Relaxed structures: Pt5Ni2

A uniaxial stress strained Pt5Ni2 along [110]. Positive strain is tensile. Indices refer to the conventional cell of the ordered crystal (I4/mmm). On the cubic axes of the simpler crystal in which Ni and Pt aren't told apart, [110] is of the type <100>. The atoms and the rest of the lattice relaxed, so that the only stress is the imposed one.

Pt5Ni2 (I4/mmm), spin-polarized, relaxed in PBEsol:
{"group": "I4/mmm", "cell": {"a": 2.738, "c": 25.676}, "sites": [["Ni", "4e", 0, 0, 0.2778], ["Pt", "2a", 0, 0, 0], ["Pt", "4e", 0, 0, 0.1557], ["Pt", "4e", 0, 0, 0.4225]]}

Pt5Ni2 (I4/mmm), spin-polarized, relaxed in HSE06 (doubtful):
{"group": "I4/mmm", "cell": {"a": 2.742, "c": 26.414}, "sites": [["Ni", "4e", 0, 0, 0.2808], ["Pt", "2a", 0, 0, 0], ["Pt", "4e", 0, 0, 0.1524], ["Pt", "4e", 0, 0, 0.4248]]}

Pt5Ni2 (I4/mmm), +0.5% uniaxial strain along [110], spin-polarized, relaxed in PBEsol:
{"group": "Fmmm", "cell": {"a": 3.867, "b": 3.892, "c": 25.605}, "sites": [["Ni", "8i", 0, 0, 0.2778], ["Pt", "4a", 0, 0, 0], ["Pt", "8i", 0, 0, 0.1558], ["Pt", "8i", 0, 0, 0.4225]]}

Pt5Ni2 (I4/mmm), +0.5% uniaxial strain along [110], spin-polarized, relaxed in HSE06 (doubtful):
{"group": "Fmmm", "cell": {"a": 3.847, "b": 3.897, "c": 26.468}, "sites": [["Ni", "8i", 0, 0, 0.2809], ["Pt", "4a", 0, 0, 0], ["Pt", "8i", 0, 0, 0.1523], ["Pt", "8i", 0, 0, 0.4249]]}

Pt5Ni2 (I4/mmm), +1% uniaxial strain along [110], spin-polarized, relaxed in PBEsol:
{"group": "Fmmm", "cell": {"a": 3.863, "b": 3.911, "c": 25.532}, "sites": [["Ni", "8i", 0, 0, 0.2777], ["Pt", "4a", 0, 0, 0], ["Pt", "8i", 0, 0, 0.1559], ["Pt", "8i", 0, 0, 0.4225]]}

Pt5Ni2 (I4/mmm), +1% uniaxial strain along [110], spin-polarized, relaxed in HSE06 (doubtful):
{"group": "Fmmm", "cell": {"a": 3.84, "b": 3.917, "c": 26.421}, "sites": [["Ni", "8i", 0, 0, 0.2809], ["Pt", "4a", 0, 0, 0], ["Pt", "8i", 0, 0, 0.1523], ["Pt", "8i", 0, 0, 0.4249]]}

Pt5Ni2 (I4/mmm), +1.5% uniaxial strain along [110], spin-polarized, relaxed in PBEsol:
{"group": "Fmmm", "cell": {"a": 3.859, "b": 3.93, "c": 25.46}, "sites": [["Ni", "8i", 0, 0, 0.2777], ["Pt", "4a", 0, 0, 0], ["Pt", "8i", 0, 0, 0.1559], ["Pt", "8i", 0, 0, 0.4225]]}

Pt5Ni2 (I4/mmm), +1.5% uniaxial strain along [110], spin-polarized, relaxed in HSE06 (doubtful):
{"group": "Fmmm", "cell": {"a": 3.833, "b": 3.936, "c": 26.38}, "sites": [["Ni", "8i", 0, 0, 0.2808], ["Pt", "4a", 0, 0, 0], ["Pt", "8i", 0, 0, 0.1523], ["Pt", "8i", 0, 0, 0.4249]]}

Pt5Ni2 (I4/mmm), +1.5% uniaxial strain along [110], other dimensions held, spin-polarized, relaxed in PBEsol:
{"group": "Fmmm", "cell": {"a": 3.872, "b": 3.93, "c": 25.676}, "sites": [["Ni", "8i", 0, 0, 0.2779], ["Pt", "4a", 0, 0, 0], ["Pt", "8i", 0, 0, 0.1557], ["Pt", "8i", 0, 0, 0.4226]]}

Pt5Ni2 (I4/mmm), +1.5% uniaxial strain along [110], other dimensions held, spin-polarized, relaxed in HSE06 (doubtful):
{"group": "Fmmm", "cell": {"a": 3.878, "b": 3.936, "c": 26.414}, "sites": [["Ni", "8i", 0, 0, 0.2811], ["Pt", "4a", 0, 0, 0], ["Pt", "8i", 0, 0, 0.1521], ["Pt", "8i", 0, 0, 0.4251]]}
